Relaxed structures: Ga2S2Te

In a sheet of Ga2S2Te, one Te atom in 12 was replaced by As, I or Bi. All runs used one cell of 60 atoms, in which the atoms and the in-plane lattice relaxed.

A sheet of Ga2S2Te, relaxed in r2SCAN:
60
Lattice="-10.9855 -6.3425 0 10.9855 -6.3425 0 0 0 19.529" pbc="T T F"
S -3.662 -8.457 6.611
S 0 -8.457 6.611
S 3.662 -8.457 6.611
S -9.155 -5.285 6.611
S -5.493 -5.285 6.611
S -1.831 -5.285 6.611
S 1.831 -5.285 6.611
S 5.493 -5.285 6.611
S 9.155 -5.285 6.611
S -3.662 -2.114 6.611
S 0 -2.114 6.611
S 3.662 -2.114 6.611
Ga 0 -10.571 7.695
Ga -5.493 -7.4 7.695
Ga -1.831 -7.4 7.695
Ga 1.831 -7.4 7.695
Ga 5.493 -7.4 7.695
Ga -7.324 -4.228 7.695
Ga -3.662 -4.228 7.695
Ga 0 -4.228 7.695
Ga 3.662 -4.228 7.695
Ga 7.324 -4.228 7.695
Ga -1.831 -1.057 7.695
Ga 1.831 -1.057 7.695
Te -1.831 -9.514 9.764
Te 1.831 -9.514 9.764
Te -7.324 -6.342 9.764
Te -3.662 -6.342 9.764
Te 0 -6.342 9.764
Te 3.662 -6.342 9.764
Te 7.324 -6.342 9.764
Te -5.493 -3.171 9.764
Te -1.831 -3.171 9.764
Te 1.831 -3.171 9.764
Te 5.493 -3.171 9.764
Te 0 0 9.764
Ga -3.662 -8.457 11.834
Ga 0 -8.457 11.834
Ga 3.662 -8.457 11.834
Ga -9.155 -5.285 11.834
Ga -5.493 -5.285 11.834
Ga -1.831 -5.285 11.834
Ga 1.831 -5.285 11.834
Ga 5.493 -5.285 11.834
Ga 9.155 -5.285 11.834
Ga -3.662 -2.114 11.834
Ga 0 -2.114 11.834
Ga 3.662 -2.114 11.834
S 0 -10.571 12.918
S -5.493 -7.4 12.918
S -1.831 -7.4 12.918
S 1.831 -7.4 12.918
S 5.493 -7.4 12.918
S -7.324 -4.228 12.918
S -3.662 -4.228 12.918
S 0 -4.228 12.918
S 3.662 -4.228 12.918
S 7.324 -4.228 12.918
S -1.831 -1.057 12.918
S 1.831 -1.057 12.918

A sheet of Ga2S2Te, relaxed in PBEsol:
60
Lattice="-10.8956 -6.2906 0 10.8956 -6.2906 0 0 0 19.529" pbc="T T F"
S -3.632 -8.387 6.609
S 0 -8.387 6.609
S 3.632 -8.387 6.609
S -9.08 -5.242 6.609
S -5.448 -5.242 6.609
S -1.816 -5.242 6.609
S 1.816 -5.242 6.609
S 5.448 -5.242 6.609
S 9.08 -5.242 6.609
S -3.632 -2.097 6.609
S 0 -2.097 6.609
S 3.632 -2.097 6.609
Ga 0 -10.484 7.708
Ga -5.448 -7.339 7.708
Ga -1.816 -7.339 7.708
Ga 1.816 -7.339 7.708
Ga 5.448 -7.339 7.708
Ga -7.264 -4.194 7.708
Ga -3.632 -4.194 7.708
Ga 0 -4.194 7.708
Ga 3.632 -4.194 7.708
Ga 7.264 -4.194 7.708
Ga -1.816 -1.048 7.708
Ga 1.816 -1.048 7.708
Te -1.816 -9.436 9.764
Te 1.816 -9.436 9.764
Te -7.264 -6.291 9.764
Te -3.632 -6.291 9.764
Te 0 -6.291 9.764
Te 3.632 -6.291 9.764
Te 7.264 -6.291 9.764
Te -5.448 -3.145 9.764
Te -1.816 -3.145 9.764
Te 1.816 -3.145 9.764
Te 5.448 -3.145 9.764
Te 0 0 9.764
Ga -3.632 -8.387 11.821
Ga 0 -8.387 11.821
Ga 3.632 -8.387 11.821
Ga -9.08 -5.242 11.821
Ga -5.448 -5.242 11.821
Ga -1.816 -5.242 11.821
Ga 1.816 -5.242 11.821
Ga 5.448 -5.242 11.821
Ga 9.08 -5.242 11.821
Ga -3.632 -2.097 11.821
Ga 0 -2.097 11.821
Ga 3.632 -2.097 11.821
S 0 -10.484 12.92
S -5.448 -7.339 12.92
S -1.816 -7.339 12.92
S 1.816 -7.339 12.92
S 5.448 -7.339 12.92
S -7.264 -4.194 12.92
S -3.632 -4.194 12.92
S 0 -4.194 12.92
S 3.632 -4.194 12.92
S 7.264 -4.194 12.92
S -1.816 -1.048 12.92
S 1.816 -1.048 12.92

As substituting for Te in a sheet of Ga2S2Te, 1 in 12, relaxed in r2SCAN:
60
Lattice="-10.9195 -6.3044 0 10.9195 -6.3044 0 0 0 19.529" pbc="T T F"
S -9.101 -5.254 6.453
S 9.101 -5.254 6.453
S 0 -2.1 6.453
S -3.591 -8.411 6.614
S 0 -8.369 6.585
S 3.591 -8.411 6.614
S -5.488 -5.293 6.614
S 5.488 -5.293 6.614
S -1.84 -5.209 6.614
S 1.84 -5.209 6.614
S -3.672 -2.12 6.585
S 3.672 -2.12 6.585
Ga 0 -10.524 7.507
Ga -1.805 -1.042 7.507
Ga 1.805 -1.042 7.507
Ga -7.303 -4.216 7.649
Ga 0 -4.176 7.649
Ga 7.303 -4.216 7.649
Ga -5.427 -7.39 7.722
Ga 5.427 -7.39 7.722
Ga -1.806 -7.31 7.722
Ga 1.806 -7.31 7.722
Ga -3.686 -4.214 7.722
Ga 3.686 -4.214 7.722
Te -1.662 -9.73 9.764
Te 1.662 -9.73 9.764
Te -7.595 -6.304 9.764
Te -3.64 -6.304 9.764
Te 0 -6.304 9.764
Te 3.64 -6.304 9.764
Te 7.595 -6.304 9.764
Te -5.46 -3.152 9.764
Te 5.46 -3.152 9.764
Te -1.662 -2.879 9.764
Te 1.662 -2.879 9.764
As 0 0 9.764
Ga -3.686 -8.395 11.807
Ga 3.686 -8.395 11.807
Ga -1.806 -5.299 11.807
Ga 1.806 -5.299 11.807
Ga -5.427 -5.219 11.807
Ga 5.427 -5.219 11.807
Ga 0 -8.432 11.88
Ga -3.617 -2.088 11.88
Ga 3.617 -2.088 11.88
Ga -9.114 -5.262 12.022
Ga 9.114 -5.262 12.022
Ga 0 -2.084 12.022
S -1.84 -7.399 12.915
S 1.84 -7.399 12.915
S -5.488 -7.316 12.915
S 5.488 -7.316 12.915
S -7.248 -4.185 12.944
S -3.591 -4.198 12.915
S 0 -4.24 12.944
S 3.591 -4.198 12.915
S 7.248 -4.185 12.944
S 0 -10.509 13.076
S -1.819 -1.05 13.076
S 1.819 -1.05 13.076

As substituting for Te in a sheet of Ga2S2Te, 1 in 12, relaxed in PBEsol:
60
Lattice="-10.8284 -6.2518 0 10.8284 -6.2518 0 0 0 19.529" pbc="T T F"
S -9.018 -5.206 6.455
S 9.018 -5.206 6.455
S 0 -2.091 6.455
S -3.575 -8.335 6.617
S 0 -8.307 6.587
S 3.575 -8.335 6.617
S -5.431 -5.24 6.617
S -1.822 -5.18 6.617
S 1.822 -5.18 6.617
S 5.431 -5.24 6.617
S -3.634 -2.098 6.587
S 3.634 -2.098 6.587
Ga 0 -10.451 7.536
Ga -1.778 -1.026 7.536
Ga 1.778 -1.026 7.536
Ga -5.398 -7.317 7.741
Ga -1.793 -7.268 7.741
Ga 1.793 -7.268 7.741
Ga 5.398 -7.317 7.741
Ga -7.237 -4.178 7.669
Ga -3.638 -4.171 7.741
Ga 3.638 -4.171 7.741
Ga 7.237 -4.178 7.669
Ga 0 -4.147 7.669
Te -1.661 -9.627 9.764
Te 1.661 -9.627 9.764
Te -7.507 -6.252 9.764
Te -3.609 -6.252 9.764
Te 0 -6.252 9.764
Te 3.609 -6.252 9.764
Te 7.507 -6.252 9.764
Te -5.414 -3.126 9.764
Te 5.414 -3.126 9.764
Te -1.661 -2.877 9.764
Te 1.661 -2.877 9.764
As 0 0 9.764
Ga -3.638 -8.333 11.788
Ga 3.638 -8.333 11.788
Ga -5.398 -5.187 11.788
Ga -1.793 -5.236 11.788
Ga 1.793 -5.236 11.788
Ga 5.398 -5.187 11.788
Ga 0 -8.356 11.86
Ga -3.592 -2.074 11.86
Ga 3.592 -2.074 11.86
Ga -9.051 -5.225 11.993
Ga 9.051 -5.225 11.993
Ga 0 -2.053 11.993
S -5.431 -7.264 12.912
S -1.822 -7.323 12.912
S 1.822 -7.323 12.912
S 5.431 -7.264 12.912
S -7.194 -4.154 12.942
S -3.575 -4.168 12.912
S 0 -4.196 12.942
S 3.575 -4.168 12.912
S 7.194 -4.154 12.942
S 0 -10.413 13.074
S -1.811 -1.046 13.074
S 1.811 -1.046 13.074

I substituting for Te in a sheet of Ga2S2Te, 1 in 12, relaxed in r2SCAN:
60
Lattice="-11.0023 -6.3522 0 11.0023 -6.3522 0 0 0 19.529" pbc="T T F"
S -3.659 -8.472 6.604
S 3.659 -8.472 6.604
S 0 -8.422 6.577
S -9.186 -5.303 6.64
S -5.508 -5.3 6.604
S -1.836 -5.285 6.604
S 1.836 -5.285 6.604
S 5.508 -5.3 6.604
S 9.186 -5.303 6.64
S -3.709 -2.141 6.577
S 0 -2.098 6.64
S 3.709 -2.141 6.577
Ga 0 -10.506 7.654
Ga -5.483 -7.412 7.692
Ga -1.842 -7.395 7.692
Ga 1.842 -7.395 7.692
Ga 5.483 -7.412 7.692
Ga -7.333 -4.234 7.697
Ga -3.677 -4.25 7.692
Ga 0 -4.237 7.697
Ga 3.677 -4.25 7.692
Ga 7.333 -4.234 7.697
Ga -1.904 -1.099 7.654
Ga 1.904 -1.099 7.654
Te -1.825 -9.544 9.764
Te 1.825 -9.544 9.764
Te -7.353 -6.352 9.764
Te -3.667 -6.352 9.764
Te 0 -6.352 9.764
Te 3.667 -6.352 9.764
Te 7.353 -6.352 9.764
Te -5.501 -3.176 9.764
Te -1.825 -3.161 9.764
Te 1.825 -3.161 9.764
Te 5.501 -3.176 9.764
I 0 0 9.764
Ga -3.677 -8.455 11.837
Ga 0 -8.468 11.832
Ga 3.677 -8.455 11.837
Ga -5.483 -5.293 11.837
Ga -1.842 -5.309 11.837
Ga 1.842 -5.309 11.837
Ga 5.483 -5.293 11.837
Ga -3.669 -2.118 11.832
Ga 3.669 -2.118 11.832
Ga -9.099 -5.253 11.874
Ga 9.099 -5.253 11.874
Ga 0 -2.198 11.874
S 0 -10.607 12.889
S -5.508 -7.405 12.925
S -1.836 -7.42 12.925
S 1.836 -7.42 12.925
S 5.508 -7.405 12.925
S -3.659 -4.232 12.925
S 3.659 -4.232 12.925
S -1.817 -1.049 12.889
S 1.817 -1.049 12.889
S 0 -4.283 12.952
S -7.293 -4.211 12.952
S 7.293 -4.211 12.952

I substituting for Te in a sheet of Ga2S2Te, 1 in 12, relaxed in PBEsol:
60
Lattice="-10.9101 -6.299 0 10.9101 -6.299 0 0 0 19.529" pbc="T T F"
S -3.63 -8.401 6.6
S 0 -8.353 6.578
S 3.63 -8.401 6.6
S -9.11 -5.259 6.647
S -5.461 -5.254 6.6
S 5.461 -5.254 6.6
S 9.11 -5.259 6.647
S -1.82 -5.242 6.6
S 1.82 -5.242 6.6
S -3.676 -2.122 6.578
S 0 -2.079 6.647
S 3.676 -2.122 6.578
Ga 0 -10.419 7.686
Ga -5.438 -7.349 7.704
Ga -1.826 -7.334 7.704
Ga 1.826 -7.334 7.704
Ga 5.438 -7.349 7.704
Ga -7.27 -4.198 7.71
Ga -3.645 -4.214 7.704
Ga 0 -4.203 7.71
Ga 3.645 -4.214 7.704
Ga 7.27 -4.198 7.71
Ga -1.887 -1.089 7.686
Ga 1.887 -1.089 7.686
Te -1.816 -9.453 9.764
Te 1.816 -9.453 9.764
Te -7.278 -6.299 9.764
Te -3.637 -6.299 9.764
Te 0 -6.299 9.764
Te 3.637 -6.299 9.764
Te 7.278 -6.299 9.764
Te -5.455 -3.149 9.764
Te -1.816 -3.145 9.764
Te 1.816 -3.145 9.764
Te 5.455 -3.149 9.764
I 0 0 9.764
Ga -3.645 -8.384 11.825
Ga 0 -8.395 11.819
Ga 3.645 -8.384 11.825
Ga -1.826 -5.264 11.825
Ga 1.826 -5.264 11.825
Ga -9.023 -5.21 11.843
Ga -5.438 -5.249 11.825
Ga 5.438 -5.249 11.825
Ga 9.023 -5.21 11.843
Ga 0 -2.179 11.843
Ga -3.64 -2.101 11.819
Ga 3.64 -2.101 11.819
S 0 -10.519 12.882
S -1.82 -7.356 12.929
S 1.82 -7.356 12.929
S -5.461 -7.344 12.929
S 5.461 -7.344 12.929
S -3.63 -4.197 12.929
S 3.63 -4.197 12.929
S -1.8 -1.039 12.882
S 1.8 -1.039 12.882
S -7.234 -4.177 12.95
S 0 -4.245 12.95
S 7.234 -4.177 12.95

Bi substituting for Te in a sheet of Ga2S2Te, 1 in 12, relaxed in r2SCAN:
60
Lattice="-10.9504 -6.3222 0 10.9504 -6.3222 0 0 0 19.529" pbc="T T F"
S -9.096 -5.252 6.411
S 9.096 -5.252 6.411
S 0 -2.141 6.411
S -3.61 -8.431 6.629
S 0 -8.364 6.556
S 3.61 -8.431 6.629
S -5.497 -5.303 6.629
S 5.497 -5.303 6.629
S -1.844 -5.233 6.629
S 1.844 -5.233 6.629
S -3.707 -2.14 6.556
S 3.707 -2.14 6.556
Ga 0 -10.523 7.389
Ga -1.837 -1.061 7.389
Ga 1.837 -1.061 7.389
Ga -5.45 -7.4 7.739
Ga 5.45 -7.4 7.739
Ga -1.817 -7.342 7.739
Ga 1.817 -7.342 7.739
Ga -7.308 -4.219 7.677
Ga -3.684 -4.224 7.739
Ga 0 -4.206 7.677
Ga 3.684 -4.224 7.739
Ga 7.308 -4.219 7.677
Te -1.684 -9.728 9.764
Te 1.684 -9.728 9.764
Te -7.583 -6.322 9.764
Te -3.65 -6.322 9.764
Te 0 -6.322 9.764
Te 3.65 -6.322 9.764
Te 7.583 -6.322 9.764
Te -5.475 -3.161 9.764
Te 5.475 -3.161 9.764
Te -1.684 -2.916 9.764
Te 1.684 -2.916 9.764
Bi 0 0 9.764
Ga -3.684 -8.42 11.79
Ga 3.684 -8.42 11.79
Ga -1.817 -5.303 11.79
Ga 1.817 -5.303 11.79
Ga -5.45 -5.244 11.79
Ga 5.45 -5.244 11.79
Ga 0 -8.438 11.852
Ga -3.643 -2.103 11.852
Ga 3.643 -2.103 11.852
Ga -9.113 -5.262 12.14
Ga 9.113 -5.262 12.14
Ga 0 -2.121 12.14
S -1.844 -7.412 12.9
S 1.844 -7.412 12.9
S -5.497 -7.342 12.9
S 5.497 -7.342 12.9
S -3.61 -4.213 12.9
S 3.61 -4.213 12.9
S 0 -4.281 12.973
S -7.243 -4.182 12.973
S 7.243 -4.182 12.973
S 0 -10.503 13.118
S -1.854 -1.07 13.118
S 1.854 -1.07 13.118

Bi substituting for Te in a sheet of Ga2S2Te, 1 in 12, relaxed in PBEsol:
60
Lattice="-10.8576 -6.2686 0 10.8576 -6.2686 0 0 0 19.529" pbc="T T F"
S -9.011 -5.202 6.413
S 9.011 -5.202 6.413
S 0 -2.132 6.413
S -3.59 -8.354 6.629
S 3.59 -8.354 6.629
S 0 -8.292 6.557
S -5.44 -5.251 6.629
S 5.44 -5.251 6.629
S -1.828 -5.2 6.629
S 1.828 -5.2 6.629
S -3.676 -2.122 6.557
S 3.676 -2.122 6.557
Ga 0 -10.441 7.417
Ga -1.815 -1.048 7.417
Ga 1.815 -1.048 7.417
Ga -7.243 -4.182 7.69
Ga 0 -4.174 7.69
Ga 7.243 -4.182 7.69
Ga -5.416 -7.328 7.757
Ga -1.803 -7.295 7.757
Ga 1.803 -7.295 7.757
Ga 5.416 -7.328 7.757
Ga -3.639 -4.183 7.757
Ga 3.639 -4.183 7.757
Te -1.676 -9.633 9.764
Te 1.676 -9.633 9.764
Te -7.505 -6.269 9.764
Te -3.619 -6.269 9.764
Te 0 -6.269 9.764
Te 3.619 -6.269 9.764
Te 7.505 -6.269 9.764
Te -5.429 -3.134 9.764
Te 5.429 -3.134 9.764
Te -1.676 -2.904 9.764
Te 1.676 -2.904 9.764
Bi 0 0 9.764
Ga -3.639 -8.354 11.772
Ga 0 -8.363 11.839
Ga 3.639 -8.354 11.772
Ga -5.416 -5.209 11.772
Ga -1.803 -5.243 11.772
Ga 1.803 -5.243 11.772
Ga 5.416 -5.209 11.772
Ga -3.615 -2.087 11.839
Ga 3.615 -2.087 11.839
Ga -9.043 -5.221 12.112
Ga 9.043 -5.221 12.112
Ga 0 -2.096 12.112
S -5.44 -7.286 12.9
S -1.828 -7.337 12.9
S 1.828 -7.337 12.9
S 5.44 -7.286 12.9
S -3.59 -4.183 12.9
S 3.59 -4.183 12.9
S 0 -4.245 12.972
S -7.181 -4.146 12.972
S 7.181 -4.146 12.972
S 0 -10.405 13.116
S -1.847 -1.066 13.116
S 1.847 -1.066 13.116
